Relaxed structures: Zr2Cr3Si

In Zr2Cr3Si, one Cr atom in 18 was replaced by Ti or Mn. All runs used one cell of 36 atoms, in which the atoms and the lattice relaxed.

Zr2Cr3Si (P63/mmc), relaxed in r2SCAN:
{"group": "P6_3/mmc", "cell": {"a": 4.964, "c": 8.375}, "sites": [["Cr", "6h", 0.1721, 0.3443, 0.25], ["Si", "2a", 0, 0, 0], ["Zr", "4f", "1/3", "2/3", 0.5643]]}

Zr2Cr3Si (P63/mmc), relaxed in PBEsol:
{"group": "P6_3/mmc", "cell": {"a": 4.92, "c": 8.321}, "sites": [["Cr", "6h", 0.1718, 0.3436, 0.25], ["Si", "2a", 0, 0, 0], ["Zr", "4f", "1/3", "2/3", 0.5645]]}

Zr2Cr3Si (P63/mmc), relaxed in r2SCAN+rVV10:
{"group": "P6_3/mmc", "cell": {"a": 4.952, "c": 8.356}, "sites": [["Cr", "6h", 0.1721, 0.3441, 0.75], ["Si", "2a", 0, 0, 0], ["Zr", "4f", "1/3", "2/3", 0.0644]]}

Zr2Cr3Si (P63/mmc), relaxed in HSE06:
{"group": "P6_3/mmc", "cell": {"a": 4.947, "c": 8.333}, "sites": [["Cr", "6h", 0.1734, 0.3468, 0.25], ["Si", "2a", 0, 0, 0], ["Zr", "4f", "1/3", "2/3", 0.5637]]}

Zr2Cr3Si (P63/mmc), relaxed in HSE12s:
{"group": "P6_3/mmc", "cell": {"a": 4.935, "c": 8.342}, "sites": [["Cr", "6h", 0.1733, 0.3466, 0.25], ["Si", "2a", 0, 0, 0], ["Zr", "4f", "1/3", "2/3", 0.5641]]}

Ti substituting for Cr in Zr2Cr3Si (P63/mmc), 1 in 18, relaxed in r2SCAN:
{"group": "Amm2", "cell": {"a": 8.408, "b": 14.917, "c": 8.648}, "sites": [["Cr", "2b", 0.5, 0, 0.5054], ["Cr", "4d", 0, 0.0817, 0.9095], ["Cr", "4d", 0, 0.0879, 0.4265], ["Cr", "4d", 0, 0.1662, 0.6611], ["Cr", "4d", 0, 0.2472, 0.4181], ["Cr", "4e", 0.5, 0.0807, 0.7474], ["Cr", "4e", 0.5, 0.0868, 0.2477], ["Cr", "4e", 0.5, 0.1669, 0.0057], ["Cr", "4e", 0.5, 0.247, 0.2481], ["Si", "4c", 0.2545, 0, 0.3378], ["Si", "8f", 0.2514, 0.1668, 0.8333], ["Ti", "2a", 0, 0, 0.1634], ["Zr", "4c", 0.1881, 0, 0.6671], ["Zr", "4c", 0.3164, 0, 0.9978], ["Zr", "8f", 0.1885, 0.1688, 0.1658], ["Zr", "8f", 0.3156, 0.1666, 0.5002]]}

Ti substituting for Cr in Zr2Cr3Si (P63/mmc), 1 in 18, relaxed in PBEsol:
{"group": "Amm2", "cell": {"a": 8.36, "b": 14.776, "c": 8.564}, "sites": [["Cr", "2b", 0.5, 0, 0.5052], ["Cr", "4d", 0, 0.0822, 0.91], ["Cr", "4d", 0, 0.0873, 0.4251], ["Cr", "4d", 0, 0.1663, 0.6616], ["Cr", "4d", 0, 0.2473, 0.4182], ["Cr", "4e", 0.5, 0.0811, 0.7477], ["Cr", "4e", 0.5, 0.0863, 0.248], ["Cr", "4e", 0.5, 0.1668, 0.0054], ["Cr", "4e", 0.5, 0.2472, 0.2485], ["Si", "4c", 0.2537, 0, 0.3375], ["Si", "8f", 0.2512, 0.1669, 0.8334], ["Ti", "2a", 0, 0, 0.1621], ["Zr", "4c", 0.1877, 0, 0.667], ["Zr", "4c", 0.3167, 0, 0.9979], ["Zr", "8f", 0.1881, 0.1685, 0.166], ["Zr", "8f", 0.3157, 0.1667, 0.5004]]}

Ti substituting for Cr in Zr2Cr3Si (P63/mmc), 1 in 18, relaxed in r2SCAN+rVV10:
{"group": "Amm2", "cell": {"a": 8.391, "b": 14.878, "c": 8.625}, "sites": [["Cr", "2b", 0.5, 0, 0.5052], ["Cr", "4d", 0, 0.0818, 0.9095], ["Cr", "4d", 0, 0.0877, 0.4262], ["Cr", "4d", 0, 0.1662, 0.6612], ["Cr", "4d", 0, 0.2472, 0.4182], ["Cr", "4e", 0.5, 0.0808, 0.7475], ["Cr", "4e", 0.5, 0.0866, 0.2479], ["Cr", "4e", 0.5, 0.1669, 0.0057], ["Cr", "4e", 0.5, 0.247, 0.2482], ["Si", "4c", 0.2542, 0, 0.3377], ["Si", "8f", 0.2514, 0.1668, 0.8333], ["Ti", "2a", 0, 0, 0.1632], ["Zr", "4c", 0.1881, 0, 0.6671], ["Zr", "4c", 0.3164, 0, 0.9978], ["Zr", "8f", 0.1884, 0.1688, 0.1659], ["Zr", "8f", 0.3156, 0.1667, 0.5002]]}

Ti substituting for Cr in Zr2Cr3Si (P63/mmc), 1 in 18, relaxed in HSE06:
{"group": "Amm2", "cell": {"a": 8.358, "b": 14.839, "c": 8.652}, "sites": [["Cr", "2b", 0.5, 0, 0.506], ["Cr", "4d", 0, 0.0796, 0.9081], ["Cr", "4d", 0, 0.0898, 0.4283], ["Cr", "4d", 0, 0.166, 0.6597], ["Cr", "4d", 0, 0.2468, 0.4179], ["Cr", "4e", 0.5, 0.0799, 0.7465], ["Cr", "4e", 0.5, 0.0884, 0.2465], ["Cr", "4e", 0.5, 0.167, 0.0068], ["Cr", "4e", 0.5, 0.2457, 0.2478], ["Si", "4c", 0.2557, 0, 0.3382], ["Si", "8f", 0.2519, 0.1667, 0.8335], ["Ti", "2a", 0, 0, 0.1669], ["Zr", "4c", 0.1895, 0, 0.6676], ["Zr", "4c", 0.3151, 0, 0.9973], ["Zr", "8f", 0.1902, 0.1693, 0.1659], ["Zr", "8f", 0.3147, 0.1665, 0.5002]]}

Ti substituting for Cr in Zr2Cr3Si (P63/mmc), 1 in 18, relaxed in HSE12s (doubtful: the cells may differ in a second way, such as a distortion that only some of them made, so their differences needn't come from the stated change):
{"group": "Amm2", "cell": {"a": 8.334, "b": 14.71, "c": 8.787}, "sites": [["Cr", "2b", 0.5, 0, 0.4989], ["Cr", "4d", 0, 0.0792, 0.9101], ["Cr", "4d", 0, 0.0916, 0.4303], ["Cr", "4d", 0, 0.165, 0.6635], ["Cr", "4d", 0, 0.2454, 0.4203], ["Cr", "4e", 0.5, 0.0777, 0.748], ["Cr", "4e", 0.5, 0.0895, 0.2429], ["Cr", "4e", 0.5, 0.1691, 0.0089], ["Cr", "4e", 0.5, 0.2435, 0.2433], ["Si", "4c", 0.2527, 0, 0.3345], ["Si", "8f", 0.253, 0.1669, 0.8351], ["Ti", "2a", 0, 0, 0.1641], ["Zr", "4c", 0.1885, 0, 0.6707], ["Zr", "4c", 0.3143, 0, 0.9947], ["Zr", "8f", 0.1932, 0.1706, 0.166], ["Zr", "8f", 0.3132, 0.1639, 0.4995]]}

Mn substituting for Cr in Zr2Cr3Si (P63/mmc), 1 in 18, relaxed in r2SCAN:
{"group": "Amm2", "cell": {"a": 8.357, "b": 14.887, "c": 8.599}, "sites": [["Cr", "2b", 0.5, 0, 0.5063], ["Cr", "4d", 0, 0.0803, 0.9204], ["Cr", "4d", 0, 0.0862, 0.4188], ["Cr", "4d", 0, 0.1666, 0.6611], ["Cr", "4d", 0, 0.2473, 0.4194], ["Cr", "4e", 0.5, 0.0807, 0.7472], ["Cr", "4e", 0.5, 0.0859, 0.247], ["Cr", "4e", 0.5, 0.1665, 0.0051], ["Cr", "4e", 0.5, 0.247, 0.2469], ["Mn", "2a", 0, 0, 0.1611], ["Si", "4c", 0.2494, 0, 0.3335], ["Si", "8f", 0.2498, 0.1667, 0.8331], ["Zr", "4c", 0.185, 0, 0.6668], ["Zr", "4c", 0.3139, 0, 0.0004], ["Zr", "8f", 0.185, 0.1662, 0.1668], ["Zr", "8f", 0.314, 0.1668, 0.4999]]}

Mn substituting for Cr in Zr2Cr3Si (P63/mmc), 1 in 18, relaxed in PBEsol:
{"group": "Amm2", "cell": {"a": 8.305, "b": 14.756, "c": 8.522}, "sites": [["Cr", "2b", 0.5, 0, 0.5057], ["Cr", "4d", 0, 0.0805, 0.92], ["Cr", "4d", 0, 0.086, 0.4189], ["Cr", "4d", 0, 0.1667, 0.6614], ["Cr", "4d", 0, 0.2475, 0.4191], ["Cr", "4e", 0.5, 0.0808, 0.7475], ["Cr", "4e", 0.5, 0.0857, 0.2474], ["Cr", "4e", 0.5, 0.1665, 0.0048], ["Cr", "4e", 0.5, 0.2472, 0.247], ["Mn", "2a", 0, 0, 0.1622], ["Si", "4c", 0.2492, 0, 0.3333], ["Si", "8f", 0.2498, 0.1667, 0.8331], ["Zr", "4c", 0.1849, 0, 0.6668], ["Zr", "4c", 0.3138, 0, 0.0005], ["Zr", "8f", 0.1848, 0.1662, 0.1668], ["Zr", "8f", 0.3142, 0.1668, 0.4998]]}

Mn substituting for Cr in Zr2Cr3Si (P63/mmc), 1 in 18, relaxed in r2SCAN+rVV10:
{"group": "Amm2", "cell": {"a": 8.338, "b": 14.85, "c": 8.578}, "sites": [["Cr", "2b", 0.5, 0, 0.5062], ["Cr", "4d", 0, 0.0803, 0.9205], ["Cr", "4d", 0, 0.0861, 0.4187], ["Cr", "4d", 0, 0.1666, 0.6611], ["Cr", "4d", 0, 0.2473, 0.4193], ["Cr", "4e", 0.5, 0.0807, 0.7473], ["Cr", "4e", 0.5, 0.0859, 0.2471], ["Cr", "4e", 0.5, 0.1665, 0.005], ["Cr", "4e", 0.5, 0.247, 0.2469], ["Mn", "2a", 0, 0, 0.1612], ["Si", "4c", 0.2493, 0, 0.3335], ["Si", "8f", 0.2497, 0.1667, 0.8331], ["Zr", "4c", 0.185, 0, 0.6668], ["Zr", "4c", 0.3139, 0, 0.0004], ["Zr", "8f", 0.1849, 0.1661, 0.1668], ["Zr", "8f", 0.314, 0.1668, 0.4999]]}

Mn substituting for Cr in Zr2Cr3Si (P63/mmc), 1 in 18, relaxed in HSE06:
{"group": "Amm2", "cell": {"a": 8.313, "b": 14.835, "c": 8.573}, "sites": [["Cr", "2b", 0.5, 0, 0.5081], ["Cr", "4d", 0, 0.08, 0.9212], ["Cr", "4d", 0, 0.087, 0.4193], ["Cr", "4d", 0, 0.1664, 0.6599], ["Cr", "4d", 0, 0.2465, 0.4198], ["Cr", "4e", 0.5, 0.0802, 0.7465], ["Cr", "4e", 0.5, 0.0865, 0.2463], ["Cr", "4e", 0.5, 0.1665, 0.0061], ["Cr", "4e", 0.5, 0.2462, 0.2459], ["Mn", "2a", 0, 0, 0.1587], ["Si", "4c", 0.2499, 0, 0.3347], ["Si", "8f", 0.2499, 0.1668, 0.833], ["Zr", "4c", 0.1857, 0, 0.667], ["Zr", "4c", 0.3137, 0, 0.0003], ["Zr", "8f", 0.1857, 0.1659, 0.1668], ["Zr", "8f", 0.3131, 0.1669, 0.5]]}

Mn substituting for Cr in Zr2Cr3Si (P63/mmc), 1 in 18, relaxed in HSE12s:
{"group": "Amm2", "cell": {"a": 8.323, "b": 14.782, "c": 8.568}, "sites": [["Cr", "2b", 0.5, 0, 0.5094], ["Cr", "4d", 0, 0.0803, 0.9202], ["Cr", "4d", 0, 0.087, 0.4203], ["Cr", "4d", 0, 0.1671, 0.6593], ["Cr", "4d", 0, 0.2461, 0.4198], ["Cr", "4e", 0.5, 0.0805, 0.7461], ["Cr", "4e", 0.5, 0.0866, 0.2462], ["Cr", "4e", 0.5, 0.1663, 0.0054], ["Cr", "4e", 0.5, 0.2458, 0.2458], ["Mn", "2a", 0, 0, 0.1609], ["Si", "4c", 0.2514, 0, 0.3369], ["Si", "8f", 0.2498, 0.1672, 0.8325], ["Zr", "4c", 0.1855, 0, 0.6682], ["Zr", "4c", 0.3164, 0, 0.9994], ["Zr", "8f", 0.1852, 0.1644, 0.1662], ["Zr", "8f", 0.3126, 0.1673, 0.5]]}
